Relaxed structures: TaNbO4

A uniaxial stress strained TaNbO4 along [010]. Positive strain is tensile. Indices refer to the conventional cell of the ordered crystal (Pmmm). On the tetragonal axes of the simpler crystal in which Nb and Ta aren't told apart, [010] is of the type <110>. The atoms and the rest of the lattice relaxed, so that the only stress is the imposed one.

TaNbO4 (Pmmm), unstable to distortion according to a learned potential, relaxed in PBEsol (VASP):
{"group": "Pmmm", "cell": {"a": 2.877, "b": 6.974, "c": 6.98}, "sites": [["Nb", "1a", 0, 0, 0], ["Nb", "1f", 0.5, 0.5, 0], ["O", "2o", 0.5, 0.2123, 0], ["O", "2p", 0.5, 0.2885, 0.5], ["O", "2q", 0, 0, 0.2915], ["O", "2r", 0, 0.5, 0.2152], ["Ta", "1d", 0.5, 0, 0.5], ["Ta", "1g", 0, 0.5, 0.5]]}

TaNbO4 (Pmmm), -2.4% uniaxial strain along [010], relaxed in r2SCAN (VASP):
{"group": "Pmmm", "cell": {"a": 2.93, "b": 6.835, "c": 6.985}, "sites": [["Nb", "1a", 0, 0, 0], ["Nb", "1f", 0.5, 0.5, 0], ["O", "2o", 0.5, 0.2113, 0], ["O", "2p", 0.5, 0.2902, 0.5], ["O", "2q", 0, 0, 0.2932], ["O", "2r", 0, 0.5, 0.2167], ["Ta", "1d", 0.5, 0, 0.5], ["Ta", "1g", 0, 0.5, 0.5]]}

TaNbO4 (Pmmm), -2.4% uniaxial strain along [010], relaxed in PBEsol (VASP):
{"group": "Pmmm", "cell": {"a": 2.922, "b": 6.807, "c": 6.959}, "sites": [["Nb", "1a", 0, 0, 0], ["Nb", "1f", 0.5, 0.5, 0], ["O", "2o", 0.5, 0.2095, 0], ["O", "2p", 0.5, 0.2912, 0.5], ["O", "2q", 0, 0, 0.2932], ["O", "2r", 0, 0.5, 0.2141], ["Ta", "1d", 0.5, 0, 0.5], ["Ta", "1g", 0, 0.5, 0.5]]}

TaNbO4 (Pmmm), -1.2% uniaxial strain along [010], relaxed in r2SCAN (VASP):
{"group": "Pmmm", "cell": {"a": 2.904, "b": 6.919, "c": 6.997}, "sites": [["Nb", "1a", 0, 0, 0], ["Nb", "1f", 0.5, 0.5, 0], ["O", "2o", 0.5, 0.2132, 0], ["O", "2p", 0.5, 0.2881, 0.5], ["O", "2q", 0, 0, 0.292], ["O", "2r", 0, 0.5, 0.2173], ["Ta", "1d", 0.5, 0, 0.5], ["Ta", "1g", 0, 0.5, 0.5]]}

TaNbO4 (Pmmm), -1.2% uniaxial strain along [010], relaxed in PBEsol (VASP):
{"group": "Pmmm", "cell": {"a": 2.898, "b": 6.891, "c": 6.972}, "sites": [["Nb", "1a", 0, 0, 0], ["Nb", "1f", 0.5, 0.5, 0], ["O", "2o", 0.5, 0.211, 0], ["O", "2p", 0.5, 0.2898, 0.5], ["O", "2q", 0, 0, 0.2922], ["O", "2r", 0, 0.5, 0.2148], ["Ta", "1d", 0.5, 0, 0.5], ["Ta", "1g", 0, 0.5, 0.5]]}

TaNbO4 (Pmmm), +1.2% uniaxial strain along [010], relaxed in r2SCAN (VASP):
{"group": "Pmmm", "cell": {"a": 2.866, "b": 7.01, "c": 7.087}, "sites": [["Nb", "1a", 0, 0, 0], ["Nb", "1d", 0.5, 0, 0.5], ["O", "2m", 0, 0.2907, 0], ["O", "2n", 0, 0.2178, 0.5], ["O", "2s", 0.5, 0, 0.2156], ["O", "2t", 0.5, 0.5, 0.285], ["Ta", "1f", 0.5, 0.5, 0], ["Ta", "1g", 0, 0.5, 0.5]]}

TaNbO4 (Pmmm), +1.2% uniaxial strain along [010], relaxed in PBEsol (VASP):
{"group": "Pmmm", "cell": {"a": 2.86, "b": 6.986, "c": 7.058}, "sites": [["Nb", "1a", 0, 0, 0], ["Nb", "1d", 0.5, 0, 0.5], ["O", "2m", 0, 0.2909, 0], ["O", "2n", 0, 0.2156, 0.5], ["O", "2s", 0.5, 0, 0.2133], ["O", "2t", 0.5, 0.5, 0.2873], ["Ta", "1f", 0.5, 0.5, 0], ["Ta", "1g", 0, 0.5, 0.5]]}

TaNbO4 (Pmmm), +2.4% uniaxial strain along [010], relaxed in r2SCAN (VASP):
{"group": "Pmmm", "cell": {"a": 2.853, "b": 7.013, "c": 7.171}, "sites": [["Nb", "1a", 0, 0, 0], ["Nb", "1d", 0.5, 0, 0.5], ["O", "2m", 0, 0.2905, 0], ["O", "2n", 0, 0.2179, 0.5], ["O", "2s", 0.5, 0, 0.2162], ["O", "2t", 0.5, 0.5, 0.2842], ["Ta", "1f", 0.5, 0.5, 0], ["Ta", "1g", 0, 0.5, 0.5]]}

TaNbO4 (Pmmm), +2.4% uniaxial strain along [010], relaxed in PBEsol (VASP):
{"group": "Pmmm", "cell": {"a": 2.845, "b": 6.991, "c": 7.142}, "sites": [["Nb", "1a", 0, 0, 0], ["Nb", "1d", 0.5, 0, 0.5], ["O", "2m", 0, 0.2906, 0], ["O", "2n", 0, 0.2158, 0.5], ["O", "2s", 0.5, 0, 0.2139], ["O", "2t", 0.5, 0.5, 0.2864], ["Ta", "1f", 0.5, 0.5, 0], ["Ta", "1g", 0, 0.5, 0.5]]}

TaNbO4 (Pmmm), +2.4% uniaxial strain along [010], other dimensions held, relaxed in r2SCAN (VASP):
{"group": "Pmmm", "cell": {"a": 2.883, "b": 7.005, "c": 7.171}, "sites": [["Nb", "1a", 0, 0, 0], ["Nb", "1d", 0.5, 0, 0.5], ["O", "2m", 0, 0.2918, 0], ["O", "2n", 0, 0.2173, 0.5], ["O", "2s", 0.5, 0, 0.2154], ["O", "2t", 0.5, 0.5, 0.2849], ["Ta", "1f", 0.5, 0.5, 0], ["Ta", "1g", 0, 0.5, 0.5]]}

TaNbO4 (Pmmm), +2.4% uniaxial strain along [010], other dimensions held, relaxed in PBEsol (VASP):
{"group": "Pmmm", "cell": {"a": 2.877, "b": 6.98, "c": 7.142}, "sites": [["Nb", "1a", 0, 0, 0], ["Nb", "1d", 0.5, 0, 0.5], ["O", "2m", 0, 0.2917, 0], ["O", "2n", 0, 0.2149, 0.5], ["O", "2s", 0.5, 0, 0.2129], ["O", "2t", 0.5, 0.5, 0.2874], ["Ta", "1f", 0.5, 0.5, 0], ["Ta", "1g", 0, 0.5, 0.5]]}
